Relaxed structures from a DFT study of interstitial Zn in HfSiO4 (I41/amd)

They can include metastable forms and reference structures, such as a clean host or a free molecule. Learned potentials proposed many of the starting structures, and made any amorphous part.

A periodic cell (Hf16O64Si16Zn, charge +2), relaxed in HSE06:
97
Lattice="6.5812 -6.5812 5.9708 6.5812 6.5812 5.9708 -6.5812 -6.5812 5.9708" pbc="T T T"
O -1.204 -1.695 2.637
O 1.237 -1.541 2.634
Si 0.002 -1.618 3.725
Hf 3.341 1.684 3.763
O 3.314 -0.433 4.113
O 3.318 -2.857 4.157
O 0.052 -2.837 4.784
O -0.024 -0.399 4.788
Hf 0.03 -4.92 5.206
Si 3.295 -1.62 5.228
O 2.081 -4.934 5.645
O 4.489 -4.922 5.628
O -2.046 -4.835 5.567
O 2.08 1.645 5.598
O 4.502 1.666 5.64
O -4.519 -5.005 5.809
O 2.079 -1.621 6.294
O 4.507 -1.618 6.299
Si 3.288 -4.924 6.727
Si -3.158 -4.824 6.699
Hf 0.003 -1.635 6.716
Hf 6.581 -1.617 6.721
Si 3.274 1.655 6.705
Hf 6.436 4.812 6.659
O -0.026 -6.136 7.124
O 0.001 -3.709 7.126
O 6.5 -3.686 7.107
O 6.587 0.435 7.119
O 6.605 2.841 7.119
O 6.381 -6.114 7.166
Zn -4.934 -6.451 7.455
O -3.09 -6.112 7.76
O 3.318 -6.137 7.801
O -3.209 -3.685 7.818
O 3.29 -3.708 7.799
O 3.275 0.448 7.788
O 3.267 2.868 7.783
Hf 3.276 -8.211 8.222
Si 0.003 -4.923 8.198
Si 6.451 -4.826 8.226
Hf 3.289 -1.634 8.21
Si 6.59 1.629 8.205
Hf -3.148 -8.347 8.265
O -1.163 -8.25 8.635
O 1.235 -8.198 8.619
O -1.216 -1.616 8.626
O 1.213 -1.621 8.631
O 5.359 -1.643 8.633
O 7.788 -1.64 8.618
O 7.812 -5.005 9.115
O -1.199 -4.922 9.297
O 1.21 -4.935 9.281
O 7.8 1.646 9.281
O 5.372 1.655 9.256
O 5.337 -4.836 9.358
Si 0.052 -8.22 9.711
Hf 3.261 -4.918 9.717
Si -0.004 -1.62 9.697
Si 6.578 -1.639 9.7
Hf 9.863 1.622 9.721
Hf 3.313 1.655 9.658
O 3.255 -9.441 10.123
O 3.306 -7.008 10.116
O 9.837 -2.851 10.121
O 3.24 -2.837 10.142
O 3.315 -0.399 10.138
O 9.861 -0.427 10.121
O 0.035 -9.432 10.776
O 0.011 -7.009 10.775
O -0.027 -2.857 10.767
O 6.616 -2.861 10.772
O -0.022 -0.433 10.811
O 6.566 -0.426 10.779
Hf -0.051 -11.48 11.164
Si 3.294 -8.22 11.195
Hf 0.005 -4.958 11.176
Hf 6.563 -4.925 11.236
Si 3.29 -1.619 11.2
Si 9.82 -1.639 11.185
O 2.072 -4.936 11.613
O 4.501 -4.927 11.639
O 2.085 -8.22 12.278
O 4.512 -8.223 12.263
O 4.495 -1.696 12.289
O 11.035 -1.668 12.26
O 8.636 -1.616 12.277
O 2.053 -1.542 12.288
Si 3.281 -4.952 12.69
Hf 6.596 -1.627 12.67
O 6.596 -6.132 13.108
O 6.604 -3.713 13.114
O 3.286 -6.145 13.776
O 3.268 -3.741 13.777
Hf 3.29 -8.2 14.179
Si 6.598 -4.926 14.191
O 5.369 -4.914 15.256
O 7.792 -4.935 15.299

A periodic cell (Hf16O64Si16Zn, charge +1, net moment 1 μB), relaxed in HSE06:
97
Lattice="6.5812 -6.5812 5.9708 6.5812 6.5812 5.9708 -6.5812 -6.5812 5.9708" pbc="T T T"
O 1.28 -1.684 2.642
O -1.101 -1.918 2.678
Hf 3.331 1.641 3.736
Si 0.106 -1.738 3.752
O 3.327 -2.868 4.145
O 3.308 -0.436 4.143
O 0.003 -0.445 4.735
O 0.106 -2.893 4.866
Hf 0 -4.965 5.218
Si 3.312 -1.649 5.219
O -4.508 -4.97 5.64
O -2.075 -4.933 5.633
O 2.069 -4.868 5.575
O 4.521 1.622 5.63
O 4.518 -4.953 5.704
O 2.094 1.615 5.653
O 4.527 -1.657 6.293
O 2.096 -1.627 6.293
Si -3.287 -4.941 6.711
Si 3.225 -4.853 6.687
Hf 0.023 -1.666 6.726
Hf 6.602 -1.63 6.706
Si 3.315 1.593 6.711
Hf 6.662 4.814 6.676
O 0.012 -6.153 7.118
O 0.008 -3.73 7.149
O 6.674 -3.697 7.086
O 6.578 0.411 7.129
O 6.626 2.804 7.095
O 6.624 -6.148 7.214
O -3.289 -6.15 7.791
O 3.055 -6.059 7.766
O -3.285 -3.725 7.783
O 3.271 -3.676 7.793
O 3.322 0.394 7.79
O 3.339 2.778 7.802
Hf 3.181 -8.365 8.203
Hf -3.255 -8.229 8.205
Zn 4.958 -6.588 8.203
Si -0.003 -4.95 8.203
Si 6.72 -4.823 8.204
Hf 3.316 -1.633 8.204
Si 6.593 1.616 8.207
O -1.224 -8.228 8.618
O 1.159 -8.198 8.607
O 5.393 -1.671 8.619
O 7.819 -1.662 8.625
O -1.194 -1.642 8.626
O 1.233 -1.634 8.627
O 5.393 -4.919 9.192
O -1.209 -4.962 9.28
O 1.185 -4.924 9.314
O 7.845 -4.873 9.323
O 5.39 1.636 9.292
O 7.814 1.624 9.259
Si -0.025 -8.229 9.698
Hf 3.196 -4.879 9.73
Si 6.604 -1.667 9.697
Si 0.018 -1.64 9.7
Hf 3.309 1.63 9.701
Hf 9.876 1.638 9.686
O 3.247 -9.453 10.133
O 3.311 -6.995 10.112
O 3.308 -2.851 10.124
O 9.916 -2.866 10.11
O 3.323 -0.43 10.117
O 9.89 -0.43 10.128
O 0.002 -9.449 10.757
O -0.001 -7.023 10.779
O 0.033 -2.873 10.765
O 6.575 -2.89 10.767
O 6.608 -0.456 10.776
O 0.023 -0.448 10.807
Hf 0.01 -11.513 11.16
Si 3.308 -8.216 11.187
Hf -0.006 -4.966 11.191
Hf 6.613 -4.95 11.219
Si 9.909 -1.656 11.191
Si 3.328 -1.635 11.191
O 2.09 -4.936 11.612
O 4.515 -4.935 11.573
O 8.672 -1.707 12.248
O 2.099 -8.2 12.269
O 4.532 -8.243 12.254
O 2.11 -1.654 12.256
O 11.131 -1.664 12.265
O 4.532 -1.641 12.266
Si 3.322 -4.944 12.679
Hf 6.594 -1.653 12.674
O 6.583 -6.157 13.083
O 6.589 -3.738 13.103
O 3.325 -6.155 13.753
O 3.323 -3.731 13.753
Hf 3.309 -8.234 14.18
Si 6.591 -4.953 14.176
O 7.805 -4.96 15.249
O 5.386 -4.956 15.266

A periodic cell (Hf16O64Si16Zn), relaxed in HSE06:
97
Lattice="6.5812 -6.5812 5.9708 6.5812 6.5812 5.9708 -6.5812 -6.5812 5.9708" pbc="T T T"
O -1.356 -1.731 2.463
O 1.207 -1.676 2.577
Hf 3.318 1.604 3.712
O 3.574 -2.927 4.109
O 3.474 -0.406 4.124
Si 1.048 -1.762 4.189
O 0.03 -2.847 4.891
O 0.177 -0.432 4.864
Hf 0.001 -4.911 5.231
Si 3.088 -1.688 5.151
O -4.511 -4.94 5.643
O -2.076 -4.93 5.637
O 2.086 -4.9 5.646
O 2.101 1.591 5.649
O 4.516 1.657 5.647
O 4.513 -5.004 5.667
O 4.396 -1.672 6.279
O 2.066 -1.621 6.532
Si 3.294 -4.958 6.728
Si -3.293 -4.941 6.707
Hf 6.458 -1.645 6.687
Si 3.315 1.599 6.719
Hf 6.52 4.907 6.775
Hf -0.031 -1.666 6.852
O 0.005 -6.144 7.126
O 6.554 -3.715 7.141
O 6.591 2.827 7.12
O 6.61 -6.15 7.159
O -0.016 -3.729 7.178
O 6.571 0.421 7.152
O -3.289 -6.157 7.774
O 3.254 -6.17 7.809
O 3.299 -3.756 7.828
O -3.292 -3.729 7.775
O 3.336 0.428 7.826
O 3.246 2.818 7.773
Hf 3.237 -8.309 8.079
Hf -3.243 -8.242 8.181
Si -0.015 -4.953 8.221
Si 6.624 -4.923 8.2
Hf 3.272 -1.642 8.216
Si 6.588 1.647 8.223
O -1.183 -8.214 8.568
O 1.204 -8.208 8.633
O 5.344 -1.656 8.62
O 7.758 -1.651 8.614
O 1.168 -1.657 8.72
O -1.26 -1.649 8.665
O 1.194 -4.958 9.3
O 5.373 -5.044 9.277
O -1.214 -4.936 9.293
O 7.796 -4.91 9.308
O 5.378 1.655 9.3
O 7.806 1.689 9.293
Si -0.019 -8.233 9.698
Zn 5.253 -7.005 9.705
Hf 3.203 -4.868 9.701
Si 6.558 -1.634 9.691
Hf 3.299 1.639 9.709
Hf 9.901 1.657 9.688
Si -0.057 -1.654 9.767
O 3.239 -9.451 10.105
O 3.285 -2.86 10.136
O 9.803 -2.883 10.074
O 3.28 -0.425 10.134
O 9.8 -0.439 10.079
O 3.335 -7.008 10.17
O -0.027 -9.452 10.765
O -0.029 -7.021 10.778
O -0.045 -2.886 10.807
O 6.545 -2.858 10.767
O -0.049 -0.437 10.824
O 6.567 -0.426 10.77
Si 9.815 -1.664 11.126
Hf -0.006 -11.533 11.2
Si 3.235 -8.284 11.214
Hf -0.014 -4.945 11.222
Si 3.258 -1.634 11.202
Hf 6.652 -4.872 11.269
O 4.529 -4.966 11.586
O 2.087 -4.94 11.6
O 8.609 -1.676 12.22
O 11.029 -1.675 12.169
O 2.02 -8.243 12.265
O 4.48 -8.237 12.259
O 2.06 -1.655 12.271
O 4.494 -1.644 12.257
Si 3.312 -4.956 12.668
Hf 6.558 -1.621 12.685
O 6.573 -6.139 13.122
O 6.611 -3.721 13.119
O 3.292 -6.164 13.74
O 3.324 -3.735 13.726
Hf 3.228 -8.236 14.165
Si 6.595 -4.94 14.204
O 5.384 -4.976 15.265
O 7.804 -4.95 15.27

A periodic cell (Hf16O64Si16Zn, charge -1, net moment 1 μB), relaxed in HSE06:
97
Lattice="6.5812 -6.5812 5.9708 6.5812 6.5812 5.9708 -6.5812 -6.5812 5.9708" pbc="T T T"
O -1.347 -1.684 2.518
O 1.215 -1.689 2.581
Hf 3.302 1.589 3.726
O 3.639 -2.946 4.108
O 3.456 -0.427 4.131
Si 1.067 -1.832 4.193
O 0.03 -2.902 4.884
O 0.285 -0.525 4.918
Hf -0.003 -4.937 5.241
Si 3.106 -1.73 5.151
O -4.505 -4.978 5.631
O -2.075 -4.947 5.646
O 2.091 -4.926 5.634
O 2.085 1.589 5.637
O 4.507 1.646 5.646
O 4.518 -4.987 5.674
O 4.412 -1.692 6.279
O 2.083 -1.642 6.532
Si -3.297 -4.953 6.708
Si 3.291 -4.957 6.727
Hf 6.469 -1.635 6.675
Si 3.293 1.598 6.711
Hf -0.014 -1.669 6.837
Hf 6.513 4.933 6.805
O 0.014 -6.152 7.129
O 6.676 -3.688 7.056
O 6.576 0.429 7.147
O 6.569 2.841 7.132
O 6.552 -6.114 7.184
O -0.01 -3.739 7.186
O -3.291 -6.164 7.78
O 3.278 -6.169 7.806
O 3.233 -3.752 7.809
O -3.3 -3.739 7.776
O 3.322 0.421 7.817
O 3.249 2.819 7.771
Hf 3.253 -8.298 8.117
Hf -3.24 -8.245 8.185
Si 0 -4.962 8.232
Si 6.608 -4.839 8.183
Hf 3.276 -1.661 8.22
Si 6.581 1.65 8.223
O -1.185 -8.193 8.561
O 1.198 -8.225 8.615
O 7.769 -1.653 8.625
O 5.356 -1.647 8.611
O -1.26 -1.65 8.668
O 1.165 -1.635 8.72
O 5.364 -4.572 9.176
O 1.205 -4.97 9.31
O -1.216 -4.948 9.293
O 7.785 -4.945 9.294
O 5.37 1.637 9.297
O 7.805 1.68 9.289
Si -0.018 -8.227 9.684
Hf 3.275 -4.902 9.704
Si 6.562 -1.645 9.694
Hf 3.294 1.62 9.698
Hf 9.901 1.649 9.693
Zn 5.291 -6.914 9.76
Si -0.057 -1.649 9.77
O 3.24 -9.491 10.121
O 3.255 -2.859 10.128
O 9.814 -2.889 10.083
O 3.29 -0.434 10.133
O 9.822 -0.449 10.088
O 3.22 -7.062 10.153
O -0.022 -9.451 10.733
O -0.03 -7.023 10.774
O -0.047 -2.881 10.808
O 6.588 -2.84 10.797
O -0.052 -0.436 10.838
O 6.562 -0.429 10.766
Si 9.828 -1.671 11.141
Hf -0.001 -11.524 11.193
Si 3.222 -8.304 11.212
Hf -0.01 -4.937 11.212
Hf 6.592 -4.905 11.203
Si 3.251 -1.646 11.2
O 2.063 -4.946 11.613
O 4.491 -4.876 11.609
O 4.48 -8.241 12.248
O 8.626 -1.662 12.234
O 11.04 -1.685 12.191
O 2.025 -8.262 12.285
O 4.487 -1.656 12.258
O 2.052 -1.645 12.273
Si 3.28 -4.941 12.679
Hf 6.568 -1.645 12.678
O 6.537 -6.151 13.108
O 6.578 -3.725 13.121
O 3.291 -6.163 13.74
O 3.281 -3.734 13.751
Hf 3.236 -8.242 14.166
Si 6.58 -4.951 14.184
O 5.38 -4.997 15.263
O 7.796 -4.965 15.253

A periodic cell (Hf16O64Si16Zn, charge -2), relaxed in HSE06:
97
Lattice="6.5812 -6.5812 5.9708 6.5812 6.5812 5.9708 -6.5812 -6.5812 5.9708" pbc="T T T"
O -1.242 -1.537 2.544
O 1.146 -1.776 2.722
Si -0.141 -1.724 3.737
Hf 3.308 1.679 3.71
O 3.382 -3.002 4.024
O 3.311 -0.45 4.088
O -0.806 -2.884 4.644
O 0.005 -0.491 4.803
Hf 0.003 -4.817 5.201
Zn 1.9 -2.874 5.177
O -2.083 -5.001 5.649
O 2.076 1.792 5.627
O 4.591 1.988 5.595
O 2.154 -5.067 5.658
O -4.503 -4.961 5.66
O 4.572 -5.01 5.654
Si 3.491 -0.597 5.701
O 4.577 -1.626 6.369
O 2.216 -1.355 6.468
Si 3.387 1.449 6.646
Si -3.285 -4.998 6.722
Si 3.366 -5.014 6.727
Hf -0.014 -1.683 6.655
Hf 6.593 -1.671 6.742
Hf 6.579 4.913 6.724
O 0.021 -6.163 7.134
O 6.642 -6.168 7.129
O 6.599 -3.743 7.141
O 6.582 0.421 7.115
O 6.623 2.838 7.148
O -0.096 -3.737 7.151
O -3.301 -6.19 7.805
O 3.328 -6.207 7.811
O -3.282 -3.761 7.781
O 3.313 -3.764 7.773
O 3.347 2.759 7.768
O 3.306 0.435 8.036
Hf 3.28 -8.347 8.167
Si 0 -4.963 8.2
Si 6.601 -4.963 8.203
Si 6.6 1.616 8.207
Hf -3.294 -8.319 8.311
Hf 3.309 -1.669 8.331
O -1.2 -8.237 8.624
O 1.206 -8.23 8.623
O 1.217 -1.717 8.638
O 7.795 -1.645 8.627
O -1.222 -1.666 8.66
O 5.386 -1.67 8.685
O -1.203 -4.976 9.277
O 5.39 -4.959 9.273
O 7.807 -4.954 9.28
O 1.224 -4.935 9.261
O 5.398 1.543 9.277
O 7.818 1.64 9.275
Hf 9.939 1.603 9.632
Si -0.004 -8.242 9.708
Hf 3.308 -5.004 9.683
Si 0.011 -1.665 9.702
Si 6.608 -1.635 9.737
Hf 3.323 1.624 9.721
O 3.175 -9.459 10.097
O 3.315 -7.057 10.116
O 9.828 -2.849 10.055
O 9.873 -0.466 10.106
O 3.294 -2.923 10.173
O 3.263 -0.5 10.216
O 0.011 -9.456 10.779
O -0.021 -7.021 10.774
O 0.059 -2.865 10.784
O 6.593 -2.866 10.79
O 0.033 -0.452 10.777
O 6.625 -0.432 10.807
Hf 0.032 -11.537 11.181
Si 3.289 -8.265 11.189
Hf -0.003 -4.922 11.182
Hf 6.636 -4.944 11.193
Si 9.869 -1.679 11.172
Si 3.286 -1.716 11.27
O 2.098 -5.006 11.58
O 4.533 -5.014 11.582
O 11.095 -1.681 12.214
O 2.071 -8.251 12.262
O 4.456 -8.195 12.323
O 2.077 -1.71 12.342
O 4.518 -1.702 12.304
O 8.674 -1.694 12.268
Si 3.315 -4.993 12.64
Hf 6.581 -1.638 12.691
O 6.646 -6.16 13.081
O 6.576 -3.735 13.109
O 3.291 -6.182 13.742
O 3.332 -3.776 13.681
Hf 3.296 -8.245 14.173
Si 6.629 -4.958 14.163
O 5.409 -5.009 15.227
O 7.805 -4.935 15.273

A periodic cell (Hf16O64Si16Zn, charge -3, net moment 1 μB), relaxed in HSE06:
97
Lattice="6.5812 -6.5812 5.9708 6.5812 6.5812 5.9708 -6.5812 -6.5812 5.9708" pbc="T T T"
O -1.27 -1.614 2.643
O 1.197 -1.6 2.679
Si -0.058 -1.612 3.709
Hf 3.232 1.69 3.777
O 3.3 -2.821 4.163
O 3.28 -0.393 4.202
O -0.006 -2.828 4.767
O -0.04 -0.422 4.838
Hf 0.04 -4.888 5.123
Si 3.295 -1.623 5.248
O -2.061 -4.966 5.431
O 2.112 -4.887 5.642
O 4.507 1.67 5.65
O -4.383 -4.914 5.711
O 4.55 -4.919 5.671
O 2.078 1.715 5.683
O 4.495 -1.654 6.324
O 2.073 -1.631 6.311
Si 3.32 -4.905 6.728
Hf 6.589 -1.606 6.669
Hf 0.008 -1.538 6.749
Si 3.32 1.653 6.736
Hf 6.535 4.961 6.737
Si -3.068 -4.848 6.818
O -0.198 -5.994 7.03
O 6.615 -6.112 7.147
O -0.025 -3.597 7.09
O 6.616 0.457 7.108
O 6.617 2.896 7.122
O 6.611 -3.682 7.18
O 3.216 -6.14 7.789
Si -1.022 -4.714 7.758
O 3.326 -3.701 7.812
O -3.61 -3.619 7.849
O 3.32 0.411 7.771
O 3.348 2.834 7.837
O -3.425 -6.134 7.858
Hf -3.264 -8.152 8.247
Si 6.598 -4.909 8.227
Hf 3.295 -1.638 8.23
Si 6.65 1.674 8.166
Hf 2.952 -8.319 8.367
Zn 1.155 -6.395 8.388
O 1.221 -1.613 8.645
O 5.359 -1.598 8.627
O 7.787 -1.54 8.617
O -1.149 -8.157 8.652
O -1.214 -1.61 8.656
O 5.436 1.644 9.221
O 7.871 1.683 9.246
O 5.363 -4.93 9.27
O 7.765 -4.954 9.351
O -1.227 -4.858 9.37
O 1.315 -4.874 9.455
Si 0.261 -8.289 9.613
Si 0.01 -1.614 9.726
Si 6.582 -1.599 9.688
Hf 3.315 1.631 9.729
Hf 9.984 1.686 9.723
Hf 3.298 -4.893 9.791
O 9.862 -2.818 10.133
O 3.277 -0.443 10.105
O 3.293 -9.445 10.2
O 3.375 -6.978 10.162
O 3.327 -2.836 10.172
O 9.852 -0.392 10.16
O 6.588 -2.848 10.706
O -0.036 -7.037 10.793
O 0.021 -2.827 10.788
O 0.002 -0.403 10.802
O 6.62 -0.404 10.769
O 0.09 -9.412 10.853
Hf 0.051 -4.938 11.138
Hf 0.142 -11.488 11.234
Si 3.298 -8.188 11.227
Hf 6.542 -4.934 11.198
Si 3.269 -1.607 11.228
Si 9.88 -1.62 11.229
O 4.474 -5.004 11.593
O 2.09 -4.9 11.737
O 11.13 -1.622 12.209
O 4.505 -8.228 12.316
O 2.095 -8.103 12.299
O 8.642 -1.715 12.268
O 2.062 -1.632 12.295
O 4.478 -1.548 12.297
Si 3.337 -4.904 12.744
Hf 6.549 -1.722 12.711
O 6.192 -3.766 12.879
O 6.697 -6.018 13.173
O 3.395 -6.101 13.83
O 3.365 -3.671 13.788
Hf 3.259 -8.205 14.217
Si 6.707 -4.642 14.205
O 7.521 -2.85 14.43
O 7.852 -5.087 15.333
O 5.468 -4.757 15.295

A periodic cell (Hf16O64Si16Zn, charge -4), relaxed in HSE06:
97
Lattice="6.5812 -6.5812 5.9708 6.5812 6.5812 5.9708 -6.5812 -6.5812 5.9708" pbc="T T T"
O -1.215 -1.608 2.619
O 1.25 -1.598 2.702
Si -0.03 -1.611 3.702
Hf 3.226 1.696 3.784
O 3.321 -2.823 4.17
O 3.302 -0.388 4.21
O -0.003 -2.824 4.771
O -0.036 -0.419 4.837
Hf 0.029 -4.887 5.12
Si 3.297 -1.622 5.25
O -2.07 -5.001 5.434
O 2.106 -4.888 5.65
O -4.393 -4.912 5.712
O 4.545 -4.925 5.669
O 2.071 1.72 5.686
O 4.501 1.687 5.656
O 4.485 -1.656 6.34
O 2.066 -1.628 6.302
Si 3.319 -4.911 6.732
Hf 6.576 -1.602 6.677
Hf -0.006 -1.522 6.74
Si 3.313 1.667 6.744
Hf 6.543 4.96 6.746
Si -3.082 -4.836 6.815
O -0.259 -5.959 7.006
O 6.625 -6.108 7.143
O -0.025 -3.574 7.096
O 6.61 0.457 7.126
O 6.629 2.895 7.119
O 6.602 -3.678 7.192
O 3.231 -6.135 7.795
Si -1.043 -4.674 7.754
O 3.322 -3.696 7.807
O 3.319 0.41 7.767
O -3.403 -6.127 7.862
O 3.337 2.834 7.854
Si 6.597 -4.911 8.227
Hf 3.291 -1.638 8.231
Si 6.652 1.68 8.17
Hf -3.209 -8.15 8.255
Zn 1.115 -6.362 8.309
Hf 2.786 -8.332 8.446
O 1.22 -1.608 8.633
O 5.354 -1.595 8.64
O 7.782 -1.536 8.616
O -1.098 -8.143 8.674
O -1.214 -1.602 8.659
O 5.437 1.65 9.225
O 7.874 1.693 9.247
O 5.362 -4.929 9.27
O 7.763 -4.969 9.351
O -1.238 -4.844 9.365
O 1.306 -4.897 9.451
Si 0.379 -8.28 9.666
Si 0.017 -1.613 9.725
Si 6.585 -1.596 9.695
Hf 3.313 1.631 9.723
Hf 9.983 1.681 9.724
Hf 3.291 -4.917 9.775
O 9.861 -2.818 10.117
O 3.274 -0.453 10.105
O 3.356 -9.483 10.234
O 3.402 -6.978 10.162
O 3.327 -2.847 10.176
O 9.839 -0.392 10.157
O 6.598 -2.857 10.694
O -0.06 -7.022 10.827
O 0.059 -2.836 10.771
O 0.036 -0.399 10.793
O 6.632 -0.396 10.765
O 0.06 -9.429 10.87
Hf 0.043 -4.944 11.143
Hf 0.135 -11.489 11.231
Si 3.264 -8.196 11.213
Hf 6.53 -4.929 11.198
Si 3.277 -1.615 11.233
Si 9.898 -1.627 11.23
O 4.458 -5.025 11.58
O 2.082 -4.906 11.737
O 11.202 -1.622 12.116
O 4.481 -8.218 12.321
O 2.081 -8.104 12.309
O 8.663 -1.748 12.257
O 2.076 -1.631 12.304
O 4.49 -1.546 12.299
Si 3.333 -4.904 12.739
Hf 6.572 -1.738 12.735
O 6.121 -3.779 12.861
O 6.704 -6.009 13.172
O 2.934 -10.202 13.821
O 3.388 -6.098 13.83
O 3.368 -3.671 13.786
Hf 3.252 -8.204 14.215
Si 6.703 -4.617 14.197
O 7.489 -2.917 14.366
O 7.846 -5.085 15.335
O 5.463 -4.764 15.29

A periodic cell (Hf16O64Si16Zn, charge +2), relaxed in DD-RSH-CAM:
97
Lattice="6.5812 -6.5812 5.9708 6.5812 6.5812 5.9708 -6.5812 -6.5812 5.9708" pbc="T T T"
O -1.196 -1.69 2.636
O 1.23 -1.527 2.63
Si 0.004 -1.615 3.721
Hf 3.347 1.687 3.767
O 3.315 -0.442 4.115
O 3.319 -2.852 4.159
O 0.051 -2.826 4.778
O -0.021 -0.405 4.785
Hf 0.03 -4.918 5.206
Si 3.296 -1.623 5.228
O 2.087 -4.934 5.646
O 4.481 -4.923 5.629
O -2.054 -4.836 5.571
O 2.087 1.646 5.601
O 4.495 1.664 5.642
O -4.512 -5.009 5.821
O 2.087 -1.622 6.293
O 4.499 -1.619 6.298
Si 3.287 -4.924 6.726
Si -3.155 -4.825 6.704
Hf 0.002 -1.637 6.715
Hf 6.58 -1.616 6.722
Si 3.275 1.655 6.706
Hf 6.425 4.801 6.653
O -0.024 -6.128 7.127
O 0.002 -3.716 7.128
O 6.5 -3.692 7.107
O 6.587 0.442 7.121
O 6.601 2.833 7.119
O 6.395 -6.106 7.163
Zn -4.934 -6.446 7.455
O -3.104 -6.104 7.763
O 3.316 -6.129 7.799
O -3.209 -3.691 7.818
O 3.29 -3.716 7.796
O 3.276 0.455 7.787
O 3.269 2.861 7.782
Hf 3.274 -8.21 8.221
Si 0.004 -4.923 8.2
Si 6.448 -4.826 8.221
Hf 3.29 -1.635 8.211
Si 6.589 1.629 8.204
Hf -3.137 -8.358 8.27
O -1.155 -8.252 8.636
O 1.228 -8.2 8.621
O -1.208 -1.618 8.627
O 1.205 -1.621 8.633
O 5.366 -1.643 8.636
O 7.78 -1.64 8.62
O 7.804 -5.009 9.103
O -1.191 -4.923 9.296
O 1.204 -4.934 9.28
O 7.791 1.646 9.279
O 5.379 1.655 9.255
O 5.345 -4.837 9.353
Si 0.051 -8.221 9.71
Hf 3.26 -4.916 9.716
Si -0.005 -1.623 9.697
Si 6.578 -1.638 9.701
Hf 9.861 1.617 9.722
Hf 3.316 1.655 9.655
O 3.258 -9.434 10.124
O 3.304 -7.015 10.117
O 3.241 -2.826 10.147
O 9.838 -2.845 10.123
O 3.312 -0.405 10.141
O 9.86 -0.436 10.123
O 0.034 -9.425 10.774
O 0.013 -7.018 10.774
O -0.027 -2.852 10.765
O 6.613 -2.854 10.77
O -0.023 -0.442 10.809
O 6.568 -0.433 10.777
Hf -0.057 -11.477 11.159
Si 3.294 -8.22 11.195
Hf 0.007 -4.962 11.176
Hf 6.56 -4.924 11.238
Si 3.288 -1.615 11.205
Si 9.82 -1.64 11.186
O 2.081 -4.936 11.616
O 4.493 -4.927 11.64
O 2.093 -8.22 12.276
O 4.505 -8.223 12.261
O 4.487 -1.69 12.29
O 11.028 -1.67 12.259
O 8.642 -1.619 12.274
O 2.059 -1.529 12.293
Si 3.283 -4.951 12.691
Hf 6.599 -1.626 12.669
O 6.595 -6.125 13.109
O 6.602 -3.721 13.115
O 3.286 -6.139 13.774
O 3.272 -3.748 13.777
Hf 3.291 -8.199 14.179
Si 6.597 -4.926 14.191
O 5.376 -4.915 15.254
O 7.785 -4.934 15.297

A periodic cell (Hf16O64Si16Zn, charge +1, net moment 1 μB), relaxed in DD-RSH-CAM:
97
Lattice="6.5812 -6.5812 5.9708 6.5812 6.5812 5.9708 -6.5812 -6.5812 5.9708" pbc="T T T"
O 1.289 -1.692 2.649
O -1.073 -1.856 2.67
Hf 3.329 1.641 3.731
Si 0.121 -1.729 3.753
O 3.31 -0.444 4.145
O 3.326 -2.86 4.15
O 0.019 -0.454 4.743
O 0.095 -2.885 4.856
Hf -0.001 -4.963 5.22
Si 3.314 -1.649 5.219
O -4.503 -4.97 5.647
O -2.084 -4.936 5.635
O 2.078 -4.872 5.583
O 2.102 1.613 5.649
O 4.514 1.612 5.627
O 4.509 -4.941 5.695
O 4.519 -1.655 6.293
O 2.103 -1.632 6.289
Si -3.286 -4.939 6.712
Si 3.234 -4.842 6.686
Hf 0.023 -1.664 6.729
Hf 6.605 -1.634 6.705
Si 3.315 1.581 6.706
Hf 6.67 4.813 6.671
O 0.011 -6.143 7.118
O 0.007 -3.737 7.148
O 6.67 -3.713 7.092
O 6.58 0.417 7.132
O 6.617 2.797 7.103
O 6.593 -6.149 7.218
O -3.289 -6.141 7.789
O 3.107 -6.034 7.77
O -3.285 -3.732 7.782
O 3.267 -3.673 7.788
O 3.32 0.39 7.782
O 3.353 2.747 7.799
Hf 3.15 -8.393 8.205
Hf -3.252 -8.23 8.203
Zn 4.939 -6.605 8.207
Si -0.007 -4.948 8.2
Si 6.707 -4.836 8.204
Hf 3.314 -1.633 8.205
Si 6.596 1.612 8.209
O -1.23 -8.228 8.627
O 1.128 -8.188 8.61
O 5.403 -1.672 8.619
O 7.812 -1.664 8.627
O -1.184 -1.644 8.63
O 1.224 -1.641 8.627
O 5.395 -4.947 9.191
O -1.202 -4.96 9.277
O 1.178 -4.928 9.306
O 7.831 -4.877 9.316
O 5.4 1.632 9.291
O 7.807 1.623 9.261
Si -0.037 -8.228 9.703
Hf 3.193 -4.873 9.739
Si 6.604 -1.668 9.697
Si 0.021 -1.642 9.7
Hf 3.309 1.627 9.702
Hf 9.879 1.642 9.68
O 3.256 -9.449 10.141
O 3.326 -6.998 10.115
O 9.922 -2.855 10.115
O 3.306 -2.844 10.127
O 3.324 -0.437 10.118
O 9.888 -0.437 10.125
O -0.003 -9.442 10.759
O -0.009 -7.03 10.781
O 0.032 -2.868 10.766
O 6.576 -2.884 10.763
O 0.031 -0.456 10.8
O 6.606 -0.465 10.774
Hf 0.011 -11.513 11.152
Si 3.313 -8.213 11.186
Hf -0.008 -4.971 11.189
Hf 6.611 -4.952 11.227
Si 9.912 -1.65 11.193
Si 3.329 -1.634 11.19
O 2.094 -4.933 11.614
O 4.506 -4.93 11.58
O 8.676 -1.704 12.239
O 2.107 -8.199 12.264
O 4.527 -8.239 12.253
O 2.118 -1.656 12.252
O 4.526 -1.64 12.261
O 11.127 -1.639 12.264
Si 3.32 -4.942 12.68
Hf 6.588 -1.653 12.68
O 6.588 -6.148 13.089
O 6.593 -3.745 13.103
O 3.321 -6.147 13.751
O 3.319 -3.739 13.752
Hf 3.313 -8.231 14.174
Si 6.593 -4.95 14.175
O 7.799 -4.953 15.247
O 5.395 -4.953 15.262
